Relaxed structures: Rh3NiZn4

In Rh3NiZn4, one Rh atom in 12 (8-fold site) was replaced by Ag, Ir or Au. All runs used one cell of 32 atoms, in which the atoms and the lattice relaxed.

Rh3NiZn4 (P4/mmm), relaxed in r2SCAN:
{"group": "P4/mmm", "cell": {"a": 2.966, "c": 11.71}, "sites": [["Ni", "1a", 0, 0, 0], ["Rh", "1b", 0, 0, 0.5], ["Rh", "2g", 0, 0, 0.2417], ["Zn", "2h", 0.5, 0.5, 0.116], ["Zn", "2h", 0.5, 0.5, 0.3714]]}

Rh3NiZn4 (P4/mmm), relaxed in PBEsol:
{"group": "P4/mmm", "cell": {"a": 2.955, "c": 11.666}, "sites": [["Ni", "1a", 0, 0, 0], ["Rh", "1b", 0, 0, 0.5], ["Rh", "2g", 0, 0, 0.2418], ["Zn", "2h", 0.5, 0.5, 0.1158], ["Zn", "2h", 0.5, 0.5, 0.3714]]}

Rh3NiZn4 (P4/mmm), relaxed in r2SCAN+SOC:
{"group": "P4/mmm", "cell": {"a": 2.966, "c": 11.713}, "sites": [["Ni", "1a", 0, 0, 0], ["Rh", "1b", 0, 0, 0.5], ["Rh", "2g", 0, 0, 0.2417], ["Zn", "2h", 0.5, 0.5, 0.1159], ["Zn", "2h", 0.5, 0.5, 0.3714]]}

Ag substituting for Rh (8-fold site) in Rh3NiZn4 (P4/mmm), 1 in 12, relaxed in r2SCAN:
{"group": "I4/mmm", "cell": {"a": 5.95, "c": 23.46}, "sites": [["Ag", "2a", 0, 0, 0], ["Ni", "4d", 0, 0.5, 0.25], ["Ni", "4e", 0, 0, 0.2508], ["Rh", "2b", 0, 0, 0.5], ["Rh", "4c", 0, 0.5, 0], ["Rh", "4e", 0, 0, 0.1278], ["Rh", "4e", 0, 0, 0.3682], ["Rh", "8g", 0, 0.5, 0.1296], ["Zn", "16m", 0.2439, 0.2439, 0.4342], ["Zn", "16m", 0.2473, 0.2473, 0.1923]]}

Ag substituting for Rh (8-fold site) in Rh3NiZn4 (P4/mmm), 1 in 12, relaxed in PBEsol:
{"group": "I4/mmm", "cell": {"a": 5.926, "c": 23.374}, "sites": [["Ag", "2a", 0, 0, 0], ["Ni", "4d", 0, 0.5, 0.25], ["Ni", "4e", 0, 0, 0.2509], ["Rh", "2b", 0, 0, 0.5], ["Rh", "4c", 0, 0.5, 0], ["Rh", "4e", 0, 0, 0.1278], ["Rh", "4e", 0, 0, 0.3683], ["Rh", "8g", 0, 0.5, 0.1295], ["Zn", "16m", 0.2443, 0.2443, 0.4343], ["Zn", "16m", 0.2473, 0.2473, 0.1924]]}

Ag substituting for Rh (8-fold site) in Rh3NiZn4 (P4/mmm), 1 in 12, relaxed in r2SCAN+SOC:
{"group": "I4/mmm", "cell": {"a": 5.95, "c": 23.466}, "sites": [["Ag", "2a", 0, 0, 0], ["Ni", "4d", 0, 0.5, 0.25], ["Ni", "4e", 0, 0, 0.2508], ["Rh", "2b", 0, 0, 0.5], ["Rh", "4c", 0, 0.5, 0], ["Rh", "4e", 0, 0, 0.1278], ["Rh", "4e", 0, 0, 0.3681], ["Rh", "8g", 0, 0.5, 0.1297], ["Zn", "16m", 0.2439, 0.2439, 0.4342], ["Zn", "16m", 0.2473, 0.2473, 0.1923]]}

Ir substituting for Rh (8-fold site) in Rh3NiZn4 (P4/mmm), 1 in 12, relaxed in r2SCAN:
{"group": "I4/mmm", "cell": {"a": 5.935, "c": 23.422}, "sites": [["Ir", "2a", 0, 0, 0], ["Ni", "4d", 0, 0.5, 0.25], ["Ni", "4e", 0, 0, 0.25], ["Rh", "2b", 0, 0, 0.5], ["Rh", "4c", 0, 0.5, 0], ["Rh", "4e", 0, 0, 0.1289], ["Rh", "4e", 0, 0, 0.3707], ["Rh", "8g", 0, 0.5, 0.1293], ["Zn", "16m", 0.2492, 0.2492, 0.4355], ["Zn", "16m", 0.2497, 0.2497, 0.1921]]}

Ir substituting for Rh (8-fold site) in Rh3NiZn4 (P4/mmm), 1 in 12, relaxed in PBEsol:
{"group": "I4/mmm", "cell": {"a": 5.912, "c": 23.348}, "sites": [["Ir", "2a", 0, 0, 0], ["Ni", "4d", 0, 0.5, 0.25], ["Ni", "4e", 0, 0, 0.2501], ["Rh", "2b", 0, 0, 0.5], ["Rh", "4c", 0, 0.5, 0], ["Rh", "4e", 0, 0, 0.1288], ["Rh", "4e", 0, 0, 0.3706], ["Rh", "8g", 0, 0.5, 0.1293], ["Zn", "16m", 0.2491, 0.2491, 0.4355], ["Zn", "16m", 0.2495, 0.2495, 0.1922]]}

Ir substituting for Rh (8-fold site) in Rh3NiZn4 (P4/mmm), 1 in 12, relaxed in r2SCAN+SOC:
{"group": "I4/mmm", "cell": {"a": 5.934, "c": 23.436}, "sites": [["Ir", "2a", 0, 0, 0], ["Ni", "4d", 0, 0.5, 0.25], ["Ni", "4e", 0, 0, 0.2501], ["Rh", "2b", 0, 0, 0.5], ["Rh", "4c", 0, 0.5, 0], ["Rh", "4e", 0, 0, 0.1288], ["Rh", "4e", 0, 0, 0.3705], ["Rh", "8g", 0, 0.5, 0.1294], ["Zn", "16m", 0.2489, 0.2489, 0.4355], ["Zn", "16m", 0.2495, 0.2495, 0.1921]]}

Au substituting for Rh (8-fold site) in Rh3NiZn4 (P4/mmm), 1 in 12, relaxed in r2SCAN:
{"group": "I4/mmm", "cell": {"a": 5.949, "c": 23.483}, "sites": [["Au", "2a", 0, 0, 0], ["Ni", "4d", 0, 0.5, 0.25], ["Ni", "4e", 0, 0, 0.2506], ["Rh", "2b", 0, 0, 0.5], ["Rh", "4c", 0, 0.5, 0], ["Rh", "4e", 0, 0, 0.1283], ["Rh", "4e", 0, 0, 0.3683], ["Rh", "8g", 0, 0.5, 0.1299], ["Zn", "16m", 0.2439, 0.2439, 0.434], ["Zn", "16m", 0.2476, 0.2476, 0.1924]]}

Au substituting for Rh (8-fold site) in Rh3NiZn4 (P4/mmm), 1 in 12, relaxed in PBEsol:
{"group": "I4/mmm", "cell": {"a": 5.926, "c": 23.397}, "sites": [["Au", "2a", 0, 0, 0], ["Ni", "4d", 0, 0.5, 0.25], ["Ni", "4e", 0, 0, 0.2507], ["Rh", "2b", 0, 0, 0.5], ["Rh", "4c", 0, 0.5, 0], ["Rh", "4e", 0, 0, 0.1281], ["Rh", "4e", 0, 0, 0.3683], ["Rh", "8g", 0, 0.5, 0.1298], ["Zn", "16m", 0.2441, 0.2441, 0.4341], ["Zn", "16m", 0.2475, 0.2475, 0.1925]]}

Au substituting for Rh (8-fold site) in Rh3NiZn4 (P4/mmm), 1 in 12, relaxed in r2SCAN+SOC:
{"group": "I4/mmm", "cell": {"a": 5.948, "c": 23.486}, "sites": [["Au", "2a", 0, 0, 0], ["Ni", "4d", 0, 0.5, 0.25], ["Ni", "4e", 0, 0, 0.2505], ["Rh", "2b", 0, 0, 0.5], ["Rh", "4c", 0, 0.5, 0], ["Rh", "4e", 0, 0, 0.1282], ["Rh", "4e", 0, 0, 0.3683], ["Rh", "8g", 0, 0.5, 0.1299], ["Zn", "16m", 0.2441, 0.2441, 0.4341], ["Zn", "16m", 0.2477, 0.2477, 0.1924]]}
